Relaxed structures: CrF3

One point defect at a time was put into CrF3: F vacancy; Cr interstitial. The perfect cell has 32 atoms. Its lattice was held, and the atoms relaxed.

CrF3 (R-3c), spin-polarized, relaxed in r2SCAN:
{"group": "R-3c", "cell": {"a": 4.917, "c": 13.27}, "sites": [["Cr", "6b", 0, 0, 0], ["F", "18e", 0, 0.3695, 0.75]]}

A neutral F vacancy in CrF3 (R-3c), 32-atom cell, spin-polarized, relaxed in r2SCAN:
{"group": "C2", "cell": {"a": 10.512, "b": 9.834, "c": 7.197, "beta": 95.23}, "sites": [["Cr", "4c", 0.0001, 0.001, 0.7501], ["Cr", "4c", 0.0008, 0.4969, 0.7527], ["Cr", "4c", 0.2496, 0.7508, 0.2495], ["Cr", "4c", 0.2496, 0.7503, 0.7512], ["F", "2a", 0, 0.0662, 0], ["F", "2b", 0, 0.4329, 0.5], ["F", "2b", 0, 0.936, 0.5], ["F", "4c", 0.0914, 0.8427, 0.1844], ["F", "4c", 0.0916, 0.6586, 0.6926], ["F", "4c", 0.0922, 0.1591, 0.6862], ["F", "4c", 0.0933, 0.3416, 0.1756], ["F", "4c", 0.1571, 0.5924, 0.307], ["F", "4c", 0.1576, 0.9087, 0.8156], ["F", "4c", 0.158, 0.0927, 0.3145], ["F", "4c", 0.1598, 0.4076, 0.8224], ["F", "4c", 0.2453, 0.6832, 0.9999], ["F", "4c", 0.2499, 0.315, 0.4995]]}

A neutral Cr interstitial in CrF3 (R-3c), 32-atom cell, spin-polarized, relaxed in r2SCAN:
{"group": "R3", "cell": {"a": 9.834, "c": 13.27}, "sites": [["Cr", "3a", 0, 0, 0.2236], ["Cr", "3a", 0, 0, 0.4927], ["Cr", "3a", 0, 0, 0.9999], ["Cr", "9b", 0.0189, 0.5096, 0.4996], ["Cr", "9b", 0.1733, 0.3475, 0.3313], ["F", "9b", 0.0002, 0.1685, 0.7472], ["F", "9b", 0.0009, 0.688, 0.7481], ["F", "9b", 0.0023, 0.844, 0.9176], ["F", "9b", 0.0118, 0.3434, 0.9162], ["F", "9b", 0.0185, 0.1671, 0.4068], ["F", "9b", 0.1351, 0.6709, 0.9182], ["F", "9b", 0.1621, 0.1509, 0.5766], ["F", "9b", 0.1633, 0.0171, 0.0939]]}
